Relaxed structures: YBiO3

In YBiO3, one Bi atom in 6 was replaced by Si or Sb. All runs used one cell of 30 atoms, in which the atoms and the lattice relaxed.

Si substituting for Bi in YBiO3 (R3c), 1 in 6, spin-polarized, relaxed in HSE06 (VASP):
30
Lattice="-3.0676 5.3132 0 3.0676 5.3132 0 0 0 -15.8651" pbc="T T T"
Y 0 0 -15.747
O 0.358 1.987 -14.989
O -1.526 4.01 -14.989
O 1.168 4.63 -14.989
Bi 0 7.084 -13.737
Y 0 3.542 -13.213
O -0.379 5.517 -12.372
O 1.547 7.539 -12.372
O -1.167 8.196 -12.372
Bi 0 0 -11.103
Y 0 7.084 -10.588
O 1.523 5.779 -9.741
O -1.892 6.418 -9.741
O 0.368 9.056 -9.741
Bi 0 3.542 -8.49
Y 0 0 -7.953
O -0.374 1.976 -7.125
O 1.544 4.002 -7.125
O -1.17 4.649 -7.125
Bi 0 7.084 -5.892
Y 0 3.542 -5.33
O 0.232 5.521 -4.482
O -1.47 7.665 -4.482
O 1.238 8.067 -4.482
Y 0 7.084 -2.863
Si 0 0 -2.582
O -1.685 5.874 -1.824
O 1.891 6.23 -1.824
O -0.205 9.149 -1.824
Bi 0 3.542 -0.516

Si substituting for Bi in YBiO3 (R3c), 1 in 6, spin-polarized, relaxed in PBEsol (GPAW):
30
Lattice="-3.0038 5.2028 0 3.0038 5.2028 0 0 0 -15.0233" pbc="T T T"
Y 0 0 -14.869
O 0.598 1.973 -14.208
O -1.594 3.699 -14.208
O 0.996 4.734 -14.208
Bi 0 6.937 -13.172
Y 0 3.469 -12.497
O -0.586 5.415 -11.7
O 1.611 7.19 -11.7
O -1.025 8.206 -11.7
Bi 0 0 -10.633
Y 0 6.937 -9.987
O 1.401 5.479 -9.17
O -1.963 6.453 -9.17
O 0.562 8.879 -9.17
Bi 0 3.469 -8.166
Y 0 0 -7.442
O -0.602 1.96 -6.697
O 1.607 3.702 -6.697
O -1.006 4.744 -6.697
Bi 0 6.937 -5.7
Y 0 3.469 -4.967
O 0.559 5.419 -4.179
O -1.594 7.212 -4.179
O 1.035 8.18 -4.179
Y 0 6.937 -2.664
Si 0 0 -2.581
O -1.535 5.472 -1.712
O 2.036 6.34 -1.712
O -0.501 8.999 -1.712
Bi 0 3.469 -0.689

Si substituting for Bi in YBiO3 (R3c), 1 in 6, spin-polarized, relaxed in r2SCAN (VASP):
30
Lattice="-3.0515 5.2853 0 3.0515 5.2853 0 0 0 -15.4195" pbc="T T T"
Y 0 0 -15.238
O 0.505 1.999 -14.566
O -1.573 3.849 -14.566
O 1.068 4.723 -14.566
Bi 0 7.047 -13.444
Y 0 3.524 -12.811
O -0.512 5.504 -12.023
O 1.593 7.375 -12.023
O -1.081 8.262 -12.023
Bi 0 0 -10.87
Y 0 7.047 -10.262
O 1.463 5.632 -9.456
O -1.956 6.488 -9.456
O 0.494 9.021 -9.456
Bi 0 3.524 -8.336
Y 0 0 -7.687
O -0.518 1.982 -6.92
O 1.593 3.846 -6.92
O -1.076 4.742 -6.92
Bi 0 7.047 -5.798
Y 0 3.524 -5.146
O 0.403 5.5 -4.331
O -1.541 7.472 -4.331
O 1.138 8.169 -4.331
Y 0 7.047 -2.753
Si 0 0 -2.534
O -1.616 5.692 -1.745
O 1.981 6.325 -1.745
O -0.365 9.124 -1.745
Bi 0 3.524 -0.596

Sb substituting for Bi in YBiO3 (R3c), 1 in 6, relaxed in HSE06 (VASP):
30
Lattice="-3.0513 5.2851 0 3.0513 5.2851 0 0 0 -15.4309" pbc="T T T"
Y 0 0 -15.393
O 0.479 1.981 -14.585
O -1.575 3.879 -14.585
O 1.096 4.709 -14.585
Bi 0 7.047 -13.428
Y 0 3.523 -12.848
O -0.481 5.5 -12.019
O 1.58 7.404 -12.019
O -1.099 8.237 -12.019
Bi 0 0 -10.857
Y 0 7.047 -10.282
O 1.47 5.644 -9.45
O -1.95 6.475 -9.45
O 0.48 9.022 -9.45
Bi 0 3.523 -8.296
Y 0 0 -7.709
O -0.485 1.977 -6.888
O 1.581 3.877 -6.888
O -1.097 4.716 -6.888
Bi 0 7.047 -5.719
Y 0 3.523 -5.149
O 0.399 5.493 -4.287
O -1.545 7.478 -4.287
O 1.146 8.169 -4.287
Sb 0 0 -3.011
Y 0 7.047 -2.633
O -1.525 5.67 -1.734
O 1.955 6.415 -1.734
O -0.43 9.056 -1.734
Bi 0 3.523 -0.567

Sb substituting for Bi in YBiO3 (R3c), 1 in 6, relaxed in PBEsol (GPAW):
30
Lattice="-2.9998 5.1958 0 2.9998 5.1958 0 0 0 -14.8513" pbc="T T T"
Y 0 0 -14.803
O 0.632 1.957 -14.03
O -1.621 3.67 -14.03
O 0.989 4.765 -14.03
Bi 0 6.928 -13.06
Y 0 3.464 -12.362
O -0.619 5.408 -11.536
O 1.626 7.151 -11.536
O -1.007 8.224 -11.536
Bi 0 0 -10.565
Y 0 6.928 -9.871
O 1.378 5.425 -9.045
O -1.991 6.486 -9.045
O 0.613 8.873 -9.045
Bi 0 3.464 -8.102
Y 0 0 -7.371
O -0.634 1.953 -6.579
O 1.626 3.671 -6.579
O -0.992 4.768 -6.579
Bi 0 6.928 -5.618
Y 0 3.464 -4.907
O 0.588 5.404 -4.068
O -1.614 7.181 -4.068
O 1.026 8.199 -4.068
Sb 0 0 -3.045
Y 0 6.928 -2.489
O -1.429 5.407 -1.66
O 2.031 6.45 -1.66
O -0.602 8.926 -1.66
Bi 0 3.464 -0.714

Sb substituting for Bi in YBiO3 (R3c), 1 in 6, relaxed in r2SCAN (VASP):
30
Lattice="-3.0415 5.268 0 3.0415 5.268 0 0 0 -15.0815" pbc="T T T"
Y 0 0 -15.016
O 0.573 1.987 -14.255
O -1.607 3.778 -14.255
O 1.034 4.771 -14.255
Bi 0 7.024 -13.205
Y 0 3.512 -12.543
O -0.566 5.489 -11.736
O 1.613 7.302 -11.736
O -1.047 8.282 -11.736
Bi 0 0 -10.68
Y 0 7.024 -10.024
O 1.431 5.55 -9.214
O -1.992 6.522 -9.214
O 0.562 9 -9.214
Bi 0 3.512 -8.18
Y 0 0 -7.496
O -0.577 1.981 -6.711
O 1.615 3.778 -6.711
O -1.038 4.777 -6.711
Bi 0 7.024 -5.654
Y 0 3.512 -4.997
O 0.498 5.481 -4.157
O -1.585 7.365 -4.157
O 1.088 8.227 -4.157
Sb 0 0 -3.012
Y 0 7.024 -2.537
O -1.488 5.553 -1.69
O 2.018 6.471 -1.69
O -0.53 9.048 -1.69
Bi 0 3.512 -0.652
